Trigonal Fe5W3 from first principles

Fe5W3 was built from Cr (Pm-3n) by replacing Cr by Mn, then replacing 62.5% of the Mn by Fe in an ordered pattern, then replacing Mn by W.

r2SCAN: meta-GGA DFT (our DFT code), gave the structure
HSE06: hybrid DFT (our DFT code), relaxed for itself
PBEsol: plane-wave DFT (our DFT code), relaxed for itself

Computing times, on virtual CPUs of a shared AMD EPYC server
Method | k-points | One run
r2SCAN (our DFT code) | 9×9×9 | 3.1 min on 1 CPU
PBEsol (our DFT code) | 9×9×9 | 2.5 min on 1 CPU
r2SCAN+rVV10 (our DFT code) | 9×9×9 | 2.1 min on 1 CPU
HSE06 (our DFT code) | 7×7×7 | 90 s on 12 CPUs
PBEsol+DMFT (w2dynamics) | 10×10×10 | not given
One run is the wall time to compute the 8-atom cell from scratch, at fixed geometry with those k-points, plus any analysis of its bands, orbitals and charges, which differs between methods. DMFT's k-points and times are for primitive cells, which can have fewer atoms, and one run covers its bands and all the iterations of its loop.

r2SCAN tends to overstate a metal's moments. HSE06 tends to make a metal's bands too wide and its moments too large, so a GGA is often nearer to measurement. Bulk Fe5W3 was computed with parallel spins. At its relaxed geometry under PBEsol, one antiparallel start ends about 15 meV per magnetic atom higher, and no other order was tried. That test may not hold for r2SCAN, which finds much larger moments.

The crystal is trigonal (R32). Its primitive cell in extended XYZ format, in Å:
8
Lattice="4.7179 -0.0311 -0.0311 -0.0311 4.7179 0.0311 -0.0311 0.0311 4.7179" pbc="T T T"
Fe -0.02 4.707 4.707
Fe 2.285 2.401 2.401
Fe 1.164 0.03 2.329
Fe 2.358 3.523 0.03
Fe 4.656 2.329 3.523
W 3.492 4.702 2.375
W 2.312 1.195 4.702
W -0.015 2.375 1.195

At 0 K, r2SCAN finds no imaginary vibration at the zone centre. In r2SCAN it is unstable against its elements.

Property | Method and value
Formation energy (eV/atom) | r2SCAN gives 0.242, HSE06 gives 0.365, PBEsol gives 0.072
Spin moment per atom (μB) | r2SCAN gives 1.23, HSE06 gives 1.48, PBEsol gives 0.77
Volume per atom (Å³) | r2SCAN gives 13.13, HSE06 gives 13.76, PBEsol gives 12.45
Bulk modulus (GPa) | HSE06 gives 187, PBEsol gives 242

It has no band gap in r2SCAN. It has none in HSE06 either. LDA in the program GPAW has no result, as it didn't converge within the allowed steps. Dynamical mean-field theory (PBEsol+DMFT in w2dynamics; U = 6.6 eV and J = 0.82 eV on Fe d) describes the paramagnet at 600 K. Such results depend on U and J. The paramagnet is a metal whose quasiparticles are damped, so its mass enhancement is rough. It has a mass enhancement of 2.0 and unscreened d moments of up to 0.9 μB.